Relaxed structures: Sn3SSe5

In a sheet of Sn3SSe5, one Se atom in 15 (site 3 of 5) was replaced by Sb or Bi. All runs used one cell of 27 atoms, in which the atoms and the in-plane lattice relaxed.

A sheet of Sn3SSe5, relaxed in PBEsol (VASP):
27
Lattice="-5.6738 9.8178 0 -5.6738 -9.8178 0 0 0 16.2105" pbc="T T F"
Se -7.565 -2.212 6.509
Se -3.783 -2.212 6.509
Se -9.456 1.123 6.504
Se -5.674 1.123 6.504
Se -1.891 1.123 6.504
Se -5.674 7.605 6.509
S -5.674 -5.452 6.69
S -7.565 4.365 6.69
S -3.783 4.365 6.69
Sn -5.674 -9.816 8.093
Sn -7.565 -6.527 8.122
Sn -3.783 -6.527 8.122
Sn -5.674 -3.294 8.111
Sn -7.565 0.002 8.093
Sn -3.783 0.002 8.093
Sn -5.674 3.29 8.122
Sn -7.565 6.524 8.111
Sn -3.783 6.524 8.111
Se -5.674 -7.646 9.702
Se -7.565 -4.357 9.719
Se -3.783 -4.357 9.719
Se -9.456 -1.089 9.683
Se -5.674 -1.089 9.683
Se -1.891 -1.089 9.683
Se -7.565 2.171 9.702
Se -3.783 2.171 9.702
Se -5.674 5.461 9.719

Sb substituting for Se (site 3 of 5) in a sheet of Sn3SSe5, 1 in 15, spin-polarized, relaxed in PBEsol (VASP):
27
Lattice="-5.6619 9.8217 0 -5.6619 -9.8217 0 0 0 16.2105" pbc="T T F"
Se -3.775 -2.161 6.421
Se -7.559 -2.207 6.516
Se -9.436 1.122 6.521
Se -5.664 1.115 6.508
Se -1.885 1.115 6.508
Se -5.652 7.614 6.516
S -5.709 -5.487 6.613
S -7.502 4.335 6.613
S -3.775 4.379 6.694
Sn -5.645 -3.307 8.029
Sn -7.566 6.515 8.029
Sn -7.546 -6.529 8.121
Sn -3.775 -6.505 8.075
Sn -7.54 0.011 8.117
Sn -3.775 -0.007 8.099
Sn -0.009 0.011 8.117
Sn -5.665 3.292 8.121
Sn -3.775 6.516 8.136
Se -5.667 -7.645 9.716
Se -7.54 -4.365 9.73
Se -9.436 -1.092 9.694
Se -5.661 -1.096 9.691
Se -1.888 -1.096 9.691
Se -7.544 2.177 9.716
Se -3.775 2.172 9.695
Se -5.671 5.457 9.73
Sb -3.775 -4.336 9.987

Bi substituting for Se (site 3 of 5) in a sheet of Sn3SSe5, 1 in 15, spin-polarized, relaxed in PBEsol (VASP):
27
Lattice="-5.6679 9.8303 0 -5.6679 -9.8303 0 0 0 16.2105" pbc="T T F"
Se -3.779 -2.158 6.407
Se -7.574 -2.206 6.514
Se -9.446 1.115 6.523
Se -5.67 1.115 6.512
Se -1.888 1.115 6.512
Se -5.651 7.624 6.514
S -5.72 -5.501 6.603
S -7.505 4.329 6.603
S -3.779 4.386 6.699
Sn -5.658 -3.308 8.003
Sn -7.567 6.522 8.003
Sn -7.554 -6.537 8.123
Sn -3.779 -6.512 8.059
Sn -7.548 0.014 8.122
Sn -3.779 -0.011 8.102
Sn -0.01 0.014 8.122
Sn -5.671 3.293 8.123
Sn -3.779 6.521 8.139
Se -5.668 -7.645 9.716
Se -7.545 -4.37 9.728
Se -9.446 -1.095 9.695
Se -5.669 -1.101 9.689
Se -1.888 -1.101 9.689
Se -7.557 2.185 9.716
Se -3.779 2.171 9.695
Se -5.68 5.46 9.728
Bi -3.779 -4.321 10.064
